Relaxed structures: Hf2Zr2TiN5

The amount of B in Hf2Zr2TiN5 was varied, by putting it in place of one N atom (next to 3 Hf and 3 Zr) in cells of 30 and 10 atoms. In each cell the atoms and the lattice relaxed.

Hf2Zr2TiN5 (R-3m), relaxed in PBE (SIESTA):
{"group": "R-3m", "cell": {"a": 3.199, "c": 39.146}, "sites": [["Hf", "6c", 0, 0, 0.3969], ["N", "3b", 0, 0, 0.5], ["N", "6c", 0, 0, 0.0968], ["N", "6c", 0, 0, 0.3024], ["Ti", "3a", 0, 0, 0], ["Zr", "6c", 0, 0, 0.2007]]}

B substituting for N (next to 3 Hf and 3 Zr) in Hf2Zr2TiN5 (R-3m), 6.67% B, relaxed in PBEsol (VASP):
30
Lattice="-0.0018 5.5015 -0.0008 4.7636 -2.7524 -0.0008 -1.5841 -0.9146 -12.9236" pbc="T T T"
Ti 1.587 -0.911 -12.91
Ti 0.005 1.83 -12.91
Ti 3.179 1.836 -12.888
N 0.002 0.001 -11.717
N 3.178 -0.001 -11.718
N 1.588 2.753 -11.718
Hf 3.179 -1.833 -10.462
Hf 1.588 0.917 -10.459
Hf 0.002 3.67 -10.462
N 1.594 -0.92 -9.184
N 0.001 1.84 -9.184
N 3.175 1.833 -9.183
Zr 0.003 0.002 -7.809
Zr 3.177 -0.001 -7.802
Zr 1.588 2.752 -7.802
N 3.187 -1.838 -6.49
N 1.578 0.911 -6.492
N 0.002 3.679 -6.49
Zr 3.168 1.829 -5.155
Zr 1.598 -0.919 -5.149
Zr 0.003 1.843 -5.149
B 0.001 0.001 -3.788
N 3.176 -0.002 -3.748
N 1.587 2.752 -3.748
Hf 3.171 -1.833 -2.452
Hf 1.592 0.919 -2.452
Hf -0.002 3.663 -2.452
N 1.583 -0.915 -1.165
N -0.001 1.828 -1.165
N 3.181 1.837 -1.166

B substituting for N (next to 3 Hf and 3 Zr) in Hf2Zr2TiN5 (R-3m), 6.67% B, relaxed in PBE (SIESTA):
30
Lattice="-0.002 5.5697 -0.0009 4.8225 -2.7866 -0.0009 -1.6031 -0.9255 -13.079" pbc="T T T"
Ti 1.608 -0.923 -13.068
Ti 0.005 1.854 -13.068
Ti 3.218 1.858 -13.039
N 0.003 0.002 -11.853
N 3.217 -0.001 -11.855
N 1.608 2.786 -11.855
Hf 3.218 -1.855 -10.582
Hf 1.608 0.928 -10.579
Hf 0.003 3.715 -10.582
N 1.614 -0.931 -9.286
N 0.001 1.864 -9.286
N 3.214 1.855 -9.286
Zr 0.003 0.002 -7.899
Zr 3.216 -0.001 -7.887
Zr 1.608 2.786 -7.887
N 3.226 -1.861 -6.567
N 1.598 0.923 -6.569
N 0.002 3.724 -6.567
Zr 1.61 -0.926 -5.212
Zr 0.003 1.857 -5.212
Zr 3.215 1.856 -5.219
B 0.001 0.001 -3.841
N 3.216 -0.001 -3.801
N 1.607 2.786 -3.801
Hf 3.218 -1.86 -2.494
Hf 1.605 0.927 -2.493
Hf -0.002 3.717 -2.494
N 1.605 -0.927 -1.184
N 0 1.853 -1.184
N 3.219 1.858 -1.185

B substituting for N (next to 3 Hf and 3 Zr) in Hf2Zr2TiN5 (R-3m), 20% B, relaxed in PBEsol (VASP):
10
Lattice="3.199 0 0 -1.5995 -2.7704 0 0 1.847 -13.081" pbc="T T T"
Ti 1.6 -0.923 -13.005
N 0 0 -11.835
Hf 1.6 0.923 -10.579
N 1.6 -0.923 -9.299
Zr 0 0 -7.956
N 1.6 0.923 -6.649
Zr 1.6 -0.923 -5.266
B 0 0 -3.83
Hf 0 -1.847 -2.418
N 1.6 -0.923 -1.109

B substituting for N (next to 3 Hf and 3 Zr) in Hf2Zr2TiN5 (R-3m), 20% B, relaxed in rSCAN (VASP):
10
Lattice="3.2202 0 0 -1.6101 -2.7888 0 0 1.8592 -13.1299" pbc="T T T"
Ti 1.61 -0.93 -13.063
N 0 0 -11.869
Hf 1.61 0.93 -10.618
N 1.61 -0.93 -9.338
Zr 0 0 -7.98
N 1.61 0.93 -6.687
Zr 1.61 -0.93 -5.256
B 0 0 -3.844
Hf 0 -1.859 -2.448
N 1.61 -0.93 -1.112

B substituting for N (next to 3 Hf and 3 Zr) in Hf2Zr2TiN5 (R-3m), 20% B, relaxed in PBE (SIESTA):
10
Lattice="3.2402 0 0 -1.6201 -2.8061 0 0 1.8708 -13.2118" pbc="T T T"
Ti 1.62 -0.935 -13.145
N 0 0 -11.951
Hf 1.62 0.935 -10.679
N 1.62 -0.935 -9.38
Zr 0 0 -8.023
N 1.62 0.935 -6.719
Zr 1.62 -0.935 -5.296
B 0 0 -3.878
Hf 0 -1.871 -2.473
N 1.62 -0.935 -1.122
